Relaxed structures: TiTaSi

One point defect at a time was put into TiTaSi: Ta-on-Ti antisite; Ti-on-Ta antisite. The perfect cell has 27 atoms. Its lattice was held, and the atoms relaxed.

TiTaSi (P31m), relaxed in r2SCAN:
{"group": "P31m", "cell": {"a": 6.767, "c": 3.549}, "sites": [["Si", "1a", 0, 0, 0.4998], ["Si", "2b", "1/3", "2/3", 0.0001], ["Ta", "3c", 0, 0.4134, 0.5001], ["Ti", "3c", 0, 0.7474, 0.9998]]}

TiTaSi (P31m), relaxed in PBEsol:
{"group": "P31m", "cell": {"a": 6.739, "c": 3.521}, "sites": [["Si", "1a", 0, 0, 0.4999], ["Si", "2b", "1/3", "2/3", 0.0001], ["Ta", "3c", 0, 0.413, 0.5001], ["Ti", "3c", 0, 0.7469, 0.9999]]}

A neutral Ta-on-Ti antisite in TiTaSi (P31m), 27-atom cell, relaxed in r2SCAN:
27
Lattice="6.7674 0 3.5486 -3.3837 5.8608 3.5486 -3.3837 -5.8608 3.5486" pbc="T T T"
Ta -1.4 -2.431 1.773
Si 0.018 -0.031 1.766
Ta 2.805 -0.003 1.773
Ta -1.393 2.414 1.768
Si 0.002 -3.898 3.549
Si 3.375 -1.951 3.549
Ti -1.7 -0.005 3.536
Ti 0.854 1.47 3.536
Si -3.376 1.948 3.548
Si 0.001 3.898 3.548
Ti -2.528 4.378 3.506
Ti -2.519 -4.385 3.558
Si -3.362 -1.962 3.55
Ti 0.849 -1.47 3.588
Ti 5.057 -0.012 3.558
Si 3.38 1.931 3.55
Ta 1.986 -3.44 5.327
Ta -1.39 -2.43 5.327
Ta -3.967 -0.011 5.322
Si -0.028 0.049 5.321
Ta 2.8 -0.011 5.327
Ta -1.404 2.432 5.327
Ta 1.993 3.43 5.322
Ta 0.85 -1.472 7.099
Ti -1.735 0.01 7.099
Ti 0.859 1.507 7.099
Si -0.026 0.044 8.879

A neutral Ta-on-Ti antisite in TiTaSi (P31m), 27-atom cell, relaxed in PBEsol:
27
Lattice="6.7392 0 3.521 -3.3696 5.8363 3.521 -3.3696 -5.8363 3.521" pbc="T T T"
Ta -1.392 -2.419 1.759
Si 0.016 -0.027 1.754
Ta 2.791 -0.004 1.759
Ta -1.385 2.399 1.756
Ti -2.505 -4.364 3.532
Si 0.003 -3.883 3.52
Si -3.346 -1.956 3.523
Si 3.361 -1.944 3.52
Ti -1.701 -0.005 3.507
Ti 5.032 -0.013 3.532
Ti 0.855 1.471 3.507
Si -3.362 1.941 3.52
Si 3.368 1.92 3.523
Si 0 3.883 3.52
Ti -2.516 4.358 3.482
Ti 0.847 -1.467 3.559
Ta 1.98 -3.429 5.284
Ta -1.382 -2.417 5.286
Ta -3.953 -0.01 5.28
Ta 2.784 -0.011 5.286
Si -0.03 0.052 5.275
Ta -1.398 2.421 5.284
Ta 1.985 3.418 5.28
Ta 0.847 -1.468 7.042
Ti -1.729 0.009 7.043
Ti 0.857 1.502 7.043
Si -0.026 0.045 8.813

A neutral Ti-on-Ta antisite in TiTaSi (P31m), 27-atom cell, relaxed in r2SCAN:
27
Lattice="6.7674 0 3.5486 -3.3837 5.8608 3.5486 -3.3837 -5.8608 3.5486" pbc="T T T"
Ta -1.396 -2.415 1.774
Si 0.003 -0.006 1.77
Ta 2.789 0.002 1.774
Ti -1.39 2.408 1.774
Si -0.002 -3.909 3.548
Si 3.386 -1.953 3.548
Ti -1.709 0.01 3.541
Ti 0.846 1.485 3.541
Ti -2.521 4.367 3.541
Ti -2.535 -4.375 3.552
Si -3.382 -1.952 3.561
Ti 0.857 -1.484 3.552
Ti 5.057 0.008 3.552
Si 3.382 1.953 3.561
Ta 1.989 -3.445 5.324
Ta -1.381 -2.414 5.323
Ta -3.981 0.012 5.324
Si -0.001 0.001 5.322
Ta 2.781 -0.011 5.323
Ta -1.398 2.421 5.322
Ta 1.98 3.453 5.324
Si -3.384 -1.952 7.085
Ti 0.859 -1.488 7.101
Ti -1.708 0.002 7.102
Ti 0.853 1.48 7.102
Si 3.383 1.954 7.085
Si 0.007 -0.013 8.876

A neutral Ti-on-Ta antisite in TiTaSi (P31m), 27-atom cell, relaxed in PBEsol:
27
Lattice="6.7392 0 3.521 -3.3696 5.8363 3.521 -3.3696 -5.8363 3.521" pbc="T T T"
Ta -1.39 -2.403 1.76
Si 0.002 -0.004 1.757
Ta 2.776 0.002 1.76
Ti -1.384 2.398 1.76
Ti -2.522 -4.354 3.524
Si -0.002 -3.892 3.521
Si -3.369 -1.946 3.537
Si 3.372 -1.945 3.521
Ti 0.855 -1.481 3.523
Ti -1.706 0.009 3.514
Ti 5.031 0.008 3.524
Ti 0.845 1.482 3.514
Si 3.37 1.945 3.537
Ti -2.509 4.346 3.514
Ta 1.981 -3.431 5.283
Ta -1.374 -2.403 5.282
Ta -3.965 0.012 5.282
Si 0 0 5.281
Ta 2.769 -0.011 5.282
Ta -1.391 2.409 5.28
Ta 1.972 3.44 5.282
Si -3.371 -1.945 7.027
Ti 0.858 -1.485 7.047
Ti -1.705 0.001 7.046
Ti 0.851 1.478 7.046
Si 3.37 1.947 7.027
Si 0.006 -0.011 8.807
